Relaxed structures: MoS2

The amount of Nb in strained MoS2 was varied, by putting it in place of one Mo atom in cells of 24 and 12 atoms. In each cell the atoms and the lattice normal to the strained plane relaxed.

Nb substituting for Mo in MoS2 (P63/mmc), under +1% of biaxial strain in the (0001) plane, 12.5% Nb, relaxed in PBE+D3(BJ) (VASP):
{"group": "P-6m2", "cell": {"a": 6.359, "c": 11.908}, "sites": [["Mo", "1f", "2/3", "1/3", 0.5], ["Mo", "3j", 0.0013, 0.5006, 0], ["Mo", "3k", 0.1667, 0.3334, 0.5], ["Nb", "1a", 0, 0, 0], ["S", "2g", 0, 0, 0.3697], ["S", "2i", "2/3", "1/3", 0.129], ["S", "6n", 0.0001, 0.5, 0.3696], ["S", "6n", 0.1691, 0.3381, 0.1312]]}
